Relaxed structures: K2HfTaO6

In K2HfTaO6, one K atom in 8 was replaced by Rb, Sr or La. All runs used one cell of 40 atoms, in which the atoms and the lattice relaxed.

K2HfTaO6 (Fm-3m), relaxed in PBEsol (our DFT code):
{"group": "Fm-3m", "cell": {"a": 8.126}, "sites": [["Hf", "4a", 0, 0, 0], ["K", "8c", 0.25, 0.25, 0.25], ["O", "24e", 0, 0, 0.2556], ["Ta", "4b", 0, 0, 0.5]]}

K2HfTaO6 (Fm-3m), relaxed in SG4 (VASP):
{"group": "Fm-3m", "cell": {"a": 8.123}, "sites": [["Hf", "4a", 0, 0, 0], ["K", "8c", 0.25, 0.25, 0.25], ["O", "24e", 0, 0, 0.2551], ["Ta", "4b", 0, 0, 0.5]]}

K2HfTaO6 (Fm-3m), relaxed in r2SCAN+D3(BJ)-ATM (our DFT code):
{"group": "Fm-3m", "cell": {"a": 8.127}, "sites": [["Hf", "4a", 0, 0, 0], ["K", "8c", 0.25, 0.25, 0.25], ["O", "24e", 0, 0, 0.2557], ["Ta", "4b", 0, 0, 0.5]]}

K2HfTaO6 (Fm-3m), relaxed in HISS (our DFT code):
{"group": "Fm-3m", "cell": {"a": 8.111}, "sites": [["Hf", "4a", 0, 0, 0], ["K", "8c", 0.25, 0.25, 0.25], ["O", "24e", 0, 0, 0.2563], ["Ta", "4b", 0, 0, 0.5]]}

K2HfTaO6 (Fm-3m), relaxed in HSE06 (our DFT code):
{"group": "Fm-3m", "cell": {"a": 8.142}, "sites": [["Hf", "4a", 0, 0, 0], ["K", "8c", 0.25, 0.25, 0.25], ["O", "24e", 0, 0, 0.2562], ["Ta", "4b", 0, 0, 0.5]]}

Rb substituting for K in K2HfTaO6 (Fm-3m), 1 in 8, relaxed in r2SCAN (our DFT code):
{"group": "P-43m", "cell": {"a": 8.151}, "sites": [["Hf", "4e", 0.2503, 0.2503, 0.7497], ["K", "1b", 0.5, 0.5, 0.5], ["K", "3c", 0, 0.5, 0.5], ["K", "3d", 0, 0, 0.5], ["O", "12i", 0.0062, 0.2518, 0.2518], ["O", "12i", 0.2508, 0.2508, 0.4944], ["Rb", "1a", 0, 0, 0], ["Ta", "4e", 0.2506, 0.2506, 0.2506]]}

Rb substituting for K in K2HfTaO6 (Fm-3m), 1 in 8, relaxed in PBEsol (our DFT code):
{"group": "P-43m", "cell": {"a": 8.136}, "sites": [["Hf", "4e", 0.2502, 0.2502, 0.7498], ["K", "1b", 0.5, 0.5, 0.5], ["K", "3c", 0, 0.5, 0.5], ["K", "3d", 0, 0, 0.5], ["O", "12i", 0.006, 0.2517, 0.2517], ["O", "12i", 0.2507, 0.2507, 0.4946], ["Rb", "1a", 0, 0, 0], ["Ta", "4e", 0.2505, 0.2505, 0.2505]]}

Rb substituting for K in K2HfTaO6 (Fm-3m), 1 in 8, relaxed in SG4 (VASP):
{"group": "P-43m", "cell": {"a": 8.132}, "sites": [["Hf", "4e", 0.2502, 0.2502, 0.7498], ["K", "1b", 0.5, 0.5, 0.5], ["K", "3c", 0, 0.5, 0.5], ["K", "3d", 0, 0, 0.5], ["O", "12i", 0.0054, 0.2517, 0.2517], ["O", "12i", 0.2507, 0.2507, 0.4951], ["Rb", "1a", 0, 0, 0], ["Ta", "4e", 0.2505, 0.2505, 0.2505]]}

Rb substituting for K in K2HfTaO6 (Fm-3m), 1 in 8, relaxed in r2SCAN+D3(BJ)-ATM (our DFT code):
{"group": "P-43m", "cell": {"a": 8.137}, "sites": [["Hf", "4e", 0.2503, 0.2503, 0.7497], ["K", "1b", 0.5, 0.5, 0.5], ["K", "3c", 0, 0.5, 0.5], ["K", "3d", 0, 0, 0.5], ["O", "12i", 0.0061, 0.2519, 0.2519], ["O", "12i", 0.2508, 0.2508, 0.4945], ["Rb", "1a", 0, 0, 0], ["Ta", "4e", 0.2506, 0.2506, 0.2506]]}

Rb substituting for K in K2HfTaO6 (Fm-3m), 1 in 8, relaxed in HISS (our DFT code):
{"group": "P-43m", "cell": {"a": 8.121}, "sites": [["Hf", "4e", 0.2503, 0.2503, 0.7497], ["K", "1b", 0.5, 0.5, 0.5], ["K", "3c", 0, 0.5, 0.5], ["K", "3d", 0, 0, 0.5], ["O", "12i", 0.0067, 0.2517, 0.2517], ["O", "12i", 0.2507, 0.2507, 0.4939], ["Rb", "1a", 0, 0, 0], ["Ta", "4e", 0.2505, 0.2505, 0.2505]]}

Rb substituting for K in K2HfTaO6 (Fm-3m), 1 in 8, relaxed in HSE06 (our DFT code):
{"group": "P-43m", "cell": {"a": 8.152}, "sites": [["Hf", "4e", 0.2503, 0.2503, 0.7497], ["K", "1b", 0.5, 0.5, 0.5], ["K", "3c", 0, 0.5, 0.5], ["K", "3d", 0, 0, 0.5], ["O", "12i", 0.0065, 0.2517, 0.2517], ["O", "12i", 0.2507, 0.2507, 0.4941], ["Rb", "1a", 0, 0, 0], ["Ta", "4e", 0.2505, 0.2505, 0.2505]]}

Sr substituting for K in K2HfTaO6 (Fm-3m), 1 in 8, relaxed in r2SCAN (our DFT code):
{"group": "P-43m", "cell": {"a": 8.134}, "sites": [["Hf", "4e", 0.2508, 0.2508, 0.7492], ["K", "1b", 0.5, 0.5, 0.5], ["K", "3c", 0, 0.5, 0.5], ["K", "3d", 0, 0, 0.5], ["O", "12i", 0.005, 0.2441, 0.2441], ["O", "12i", 0.2482, 0.2482, 0.4935], ["Sr", "1a", 0, 0, 0], ["Ta", "4e", 0.251, 0.251, 0.251]]}

Sr substituting for K in K2HfTaO6 (Fm-3m), 1 in 8, relaxed in PBEsol (our DFT code):
{"group": "P-43m", "cell": {"a": 8.118}, "sites": [["Hf", "4e", 0.2507, 0.2507, 0.7493], ["K", "1b", 0.5, 0.5, 0.5], ["K", "3c", 0, 0.5, 0.5], ["K", "3d", 0, 0, 0.5], ["O", "12i", 0.0048, 0.2438, 0.2438], ["O", "12i", 0.248, 0.248, 0.4937], ["Sr", "1a", 0, 0, 0], ["Ta", "4e", 0.2509, 0.2509, 0.2509]]}

Sr substituting for K in K2HfTaO6 (Fm-3m), 1 in 8, relaxed in SG4 (VASP):
{"group": "P-43m", "cell": {"a": 8.115}, "sites": [["Hf", "4e", 0.2506, 0.2506, 0.7494], ["K", "1b", 0.5, 0.5, 0.5], ["K", "3c", 0, 0.5, 0.5], ["K", "3d", 0, 0, 0.5], ["O", "12i", 0.0043, 0.244, 0.244], ["O", "12i", 0.2481, 0.2481, 0.4943], ["Sr", "1a", 0, 0, 0], ["Ta", "4e", 0.2509, 0.2509, 0.2509]]}

Sr substituting for K in K2HfTaO6 (Fm-3m), 1 in 8, relaxed in r2SCAN+D3(BJ)-ATM (our DFT code):
{"group": "P-43m", "cell": {"a": 8.12}, "sites": [["Hf", "4e", 0.2508, 0.2508, 0.7492], ["K", "1b", 0.5, 0.5, 0.5], ["K", "3c", 0, 0.5, 0.5], ["K", "3d", 0, 0, 0.5], ["O", "12i", 0.0049, 0.2441, 0.2441], ["O", "12i", 0.2482, 0.2482, 0.4936], ["Sr", "1a", 0, 0, 0], ["Ta", "4e", 0.2509, 0.2509, 0.2509]]}

Sr substituting for K in K2HfTaO6 (Fm-3m), 1 in 8, relaxed in HISS (our DFT code):
{"group": "P-43m", "cell": {"a": 8.104}, "sites": [["Hf", "4e", 0.2509, 0.2509, 0.7491], ["K", "1b", 0.5, 0.5, 0.5], ["K", "3c", 0, 0.5, 0.5], ["K", "3d", 0, 0, 0.5], ["O", "12i", 0.0053, 0.2435, 0.2435], ["O", "12i", 0.2479, 0.2479, 0.493], ["Sr", "1a", 0, 0, 0], ["Ta", "4e", 0.2512, 0.2512, 0.2512]]}

Sr substituting for K in K2HfTaO6 (Fm-3m), 1 in 8, relaxed in HSE06 (our DFT code):
{"group": "P-43m", "cell": {"a": 8.134}, "sites": [["Hf", "4e", 0.2507, 0.2507, 0.7493], ["K", "1b", 0.5, 0.5, 0.5], ["K", "3c", 0, 0.5, 0.5], ["K", "3d", 0, 0, 0.5], ["O", "12i", 0.0052, 0.2437, 0.2437], ["O", "12i", 0.248, 0.248, 0.4931], ["Sr", "1a", 0, 0, 0], ["Ta", "4e", 0.2513, 0.2513, 0.2513]]}

La substituting for K in K2HfTaO6 (Fm-3m), 1 in 8, relaxed in r2SCAN (our DFT code):
{"group": "P-43m", "cell": {"a": 8.125}, "sites": [["Hf", "4e", 0.2512, 0.2512, 0.7488], ["K", "1b", 0.5, 0.5, 0.5], ["K", "3c", 0, 0.5, 0.5], ["K", "3d", 0, 0, 0.5], ["La", "1a", 0, 0, 0], ["O", "12i", 0.0043, 0.2389, 0.2389], ["O", "12i", 0.2467, 0.2467, 0.4931], ["Ta", "4e", 0.2519, 0.2519, 0.2519]]}

La substituting for K in K2HfTaO6 (Fm-3m), 1 in 8, relaxed in PBEsol (our DFT code):
{"group": "P-43m", "cell": {"a": 8.107}, "sites": [["Hf", "4e", 0.2511, 0.2511, 0.7489], ["K", "1b", 0.5, 0.5, 0.5], ["K", "3c", 0, 0.5, 0.5], ["K", "3d", 0, 0, 0.5], ["La", "1a", 0, 0, 0], ["O", "12i", 0.0041, 0.2383, 0.2383], ["O", "12i", 0.2462, 0.2462, 0.4933], ["Ta", "4e", 0.2515, 0.2515, 0.2515]]}

La substituting for K in K2HfTaO6 (Fm-3m), 1 in 8, relaxed in SG4 (VASP):
{"group": "P-43m", "cell": {"a": 8.102}, "sites": [["Hf", "4e", 0.2509, 0.2509, 0.7491], ["K", "1b", 0.5, 0.5, 0.5], ["K", "3c", 0, 0.5, 0.5], ["K", "3d", 0, 0, 0.5], ["La", "1a", 0, 0, 0], ["O", "12i", 0.0037, 0.2383, 0.2383], ["O", "12i", 0.2463, 0.2463, 0.4939], ["Ta", "4e", 0.2515, 0.2515, 0.2515]]}

La substituting for K in K2HfTaO6 (Fm-3m), 1 in 8, relaxed in r2SCAN+D3(BJ)-ATM (our DFT code):
{"group": "P-43m", "cell": {"a": 8.11}, "sites": [["Hf", "4e", 0.2514, 0.2514, 0.7486], ["K", "1b", 0.5, 0.5, 0.5], ["K", "3c", 0, 0.5, 0.5], ["K", "3d", 0, 0, 0.5], ["La", "1a", 0, 0, 0], ["O", "12i", 0.0043, 0.2389, 0.2389], ["O", "12i", 0.2466, 0.2466, 0.4932], ["Ta", "4e", 0.2519, 0.2519, 0.2519]]}

La substituting for K in K2HfTaO6 (Fm-3m), 1 in 8, relaxed in HISS (our DFT code):
{"group": "P-43m", "cell": {"a": 8.094}, "sites": [["Hf", "4e", 0.2516, 0.2516, 0.7484], ["K", "1b", 0.5, 0.5, 0.5], ["K", "3c", 0, 0.5, 0.5], ["K", "3d", 0, 0, 0.5], ["La", "1a", 0, 0, 0], ["O", "12i", 0.0046, 0.2373, 0.2373], ["O", "12i", 0.2462, 0.2462, 0.4924], ["Ta", "4e", 0.2525, 0.2525, 0.2525]]}

La substituting for K in K2HfTaO6 (Fm-3m), 1 in 8, relaxed in HSE06 (our DFT code):
{"group": "P-43m", "cell": {"a": 8.123}, "sites": [["Hf", "4e", 0.2513, 0.2513, 0.7487], ["K", "1b", 0.5, 0.5, 0.5], ["K", "3c", 0, 0.5, 0.5], ["K", "3d", 0, 0, 0.5], ["La", "1a", 0, 0, 0], ["O", "12i", 0.0044, 0.2372, 0.2372], ["O", "12i", 0.246, 0.246, 0.4925], ["Ta", "4e", 0.2527, 0.2527, 0.2527]]}
